TiVN2 (P4/mmm)

The starting structure is that of TiN (Fm-3m), with 1/2 of the Ti replaced by V in one ordered arrangement.

Quantum ESPRESSO relaxed the cell in PBEsol, with GBRV 1.5 ultrasoft PBEsol pseudopotentials, cutoffs of 40 Ry for the orbitals and 320 Ry for the density, and Gaussian smearing of 0.1 eV. A copy was also relaxed with the machine-learned potential PET-OMat-S.

Computing times, on virtual CPUs of a shared AMD EPYC server
Method | k-points | One run
PBEsol (Quantum ESPRESSO) | 12×12×8 | 1.8 min on 2 CPUs
PET-OMat-S | n/a | under 1 s on 1 CPU
One run is the wall time to compute the 4-atom cell from scratch, at fixed geometry with those k-points, plus any analysis of its bands, orbitals and charges, which differs between methods.

The Fermi velocity is from interpolated bands, which at times puts it 10 to 20% too low. The density of states is a broadened average over interpolated bands, and can be 20% or more from the value at the Fermi level itself.

Property | PBEsol | PET-OMat-S
Formation energy (eV/atom) | −1.572 | −1.391
Volume per atom (Å³) | 8.87 | 9.22
Bulk modulus (GPa) | n/a | 282
Density of states at E_F (states/eV per atom) | 0.63 | n/a
Mean Fermi velocity (10⁵ m/s) | 5.2 | n/a

It has no band gap in PBEsol, and the states at the Fermi level are mainly V d and Ti d.

At 0 K, PET-OMat-S finds it unstable, with imaginary vibration in a supercell of 32 atoms (down to 122i cm⁻¹).

The crystal is tetragonal (P4/mmm). Its primitive cell in POSCAR format:
TiVN2
1.0
2.9253 0 0
0 2.9253 0
0 0 4.1451
N Ti V
2 1 1
Direct
0 0 0.5
0.5 0.5 0
0.5 0.5 0.5
0 0 0